Relaxed structures: LiSbTe2

Films of LiSbTe2 with (11-20) faces were cut to different thicknesses. Each has the bulk's composition, and bare surfaces. Indices refer to the conventional cell of the ordered crystal (P-3m1). The in-plane lattice was held at the bulk's, and all atoms relaxed.

The (11-20) surface of LiSbTe2 (P-3m1), 4.3 Å film, relaxed in PBEsol (VASP):
8
Lattice="6.9689 0 0 0 7.387 0 0 0 15.1295" pbc="T T F"
Te 1.751 1.254 6.269
Te 5.218 6.133 6.269
Sb 3.484 3.693 7.05
Li 0 3.693 7.212
Li 0 0 7.917
Sb 3.484 0 8.08
Te 5.218 2.439 8.861
Te 1.751 4.948 8.861

The (11-20) surface of LiSbTe2 (P-3m1), 6.4 Å film, relaxed in PBEsol (VASP):
12
Lattice="6.9689 0 0 0 7.387 0 0 0 17.259" pbc="T T F"
Te 1.631 1.313 6.585
Te 5.338 6.074 6.585
Sb 3.484 3.693 6.699
Li 0 3.693 6.801
Li 0 0 8.63
Sb 3.484 0 8.63
Te 5.274 2.421 8.63
Te 1.695 4.966 8.63
Li 0 3.693 10.458
Sb 3.484 3.693 10.56
Te 1.631 1.313 10.674
Te 5.338 6.074 10.674

The (11-20) surface of LiSbTe2 (P-3m1), 8.5 Å film, relaxed in PBEsol (VASP):
16
Lattice="6.9689 0 0 0 7.387 0 0 0 19.3885" pbc="T T F"
Te 1.716 1.274 6.325
Te 5.253 6.113 6.325
Sb 3.484 3.693 6.92
Li 0 3.693 7.007
Li 0 0 8.103
Sb 3.484 0 8.217
Te 5.266 2.452 8.783
Te 1.703 4.935 8.783
Te 1.703 1.242 10.606
Te 5.266 6.145 10.606
Sb 3.484 3.693 11.171
Li 0 3.693 11.285
Li 0 0 12.382
Sb 3.484 0 12.468
Te 5.253 2.42 13.064
Te 1.716 4.967 13.064
